Relaxed structures: Ba2ZrHfO6

One point defect at a time was put into Ba2ZrHfO6: Ba vacancy; Zr-on-Ba antisite; Ba interstitial. The perfect cell has 30 atoms. Its lattice was held, and the atoms relaxed.

A neutral Ba vacancy in Ba2ZrHfO6 (P4/mmm), 30-atom cell, spin-polarized, relaxed in PBEsol (VASP):
{"group": "Cmm2", "cell": {"a": 5.9, "b": 17.701, "c": 8.347}, "sites": [["Ba", "2b", 0, 0.5, 0.2493], ["Ba", "4e", 0, 0.1649, 0.7519], ["Ba", "4e", 0, 0.1678, 0.2503], ["Hf", "2a", 0, 0, 0.9963], ["Hf", "4e", 0, 0.3356, 0.9979], ["O", "2a", 0, 0, 0.2478], ["O", "2a", 0, 0, 0.752], ["O", "4c", 0.25, 0.25, 0.0002], ["O", "4c", 0.25, 0.25, 0.4994], ["O", "4e", 0, 0.327, 0.752], ["O", "4e", 0, 0.3312, 0.2481], ["O", "8f", 0.242, 0.0859, 0.488], ["O", "8f", 0.2428, 0.0858, 0.0094], ["Zr", "2a", 0, 0, 0.5065], ["Zr", "4e", 0, 0.3358, 0.5041]]}

A neutral Zr-on-Ba antisite in Ba2ZrHfO6 (P4/mmm), 30-atom cell, spin-polarized, relaxed in PBEsol (VASP):
30
Lattice="4.1723 4.1723 0 0 0 -8.3466 -8.3445 4.1723 0" pbc="T T T"
Hf -0.042 0.028 -8.327
O -4.205 2.115 -8.326
Hf -4.254 4.18 -8.327
Hf -0.001 4.161 -8.334
O -4.52 6.26 -8.092
Ba -2.073 2.067 -6.283
O 3.958 4.07 -6.273
O -0.15 4.228 -6.292
O -4.269 4.279 -6.255
Ba -1.973 6.264 -6.253
Zr -5.33 6.27 -5.954
O 2.09 3.775 -4.338
O -6.245 4.484 -4.317
Zr 0.041 0.084 -4.165
O -4.134 2.08 -4.167
Zr 0.026 4.095 -4.218
O -2.095 4.233 -4.17
O -3.996 6.298 -4.236
Zr -4.131 4.173 -4.122
O -0.356 2.069 -4.048
O 0 4.206 -2.094
Ba -2.052 6.216 -2.081
O -4.208 8.256 -2.071
Ba -2.139 2.122 -2.019
Ba 2.05 2.127 -2.015
O -4.27 4.259 -2.046
O -0.095 2.088 -0.064
O 2.024 4.271 -0.067
O -6.352 3.999 -0.029
O -2.171 4.261 -0.047

A neutral Ba interstitial in Ba2ZrHfO6 (P4/mmm), 30-atom cell, relaxed in PBEsol (VASP):
{"group": "Cmmm", "cell": {"a": 5.9, "b": 17.701, "c": 8.347}, "sites": [["Ba", "2c", 0, 0.5, 0.5], ["Ba", "4l", 0, 0.5, 0.1752], ["Ba", "8n", 0, 0.1658, 0.2574], ["Hf", "2a", 0, 0, 0], ["Hf", "4i", 0, 0.3276, 0], ["O", "4e", 0.25, 0.25, 0], ["O", "4f", 0.25, 0.25, 0.5], ["O", "4k", 0, 0, 0.2456], ["O", "8n", 0, 0.3356, 0.246], ["O", "8p", 0.2476, 0.0844, 0], ["O", "8q", 0.2166, 0.0981, 0.5], ["Zr", "2d", 0, 0, 0.5], ["Zr", "4j", 0, 0.3294, 0.5]]}
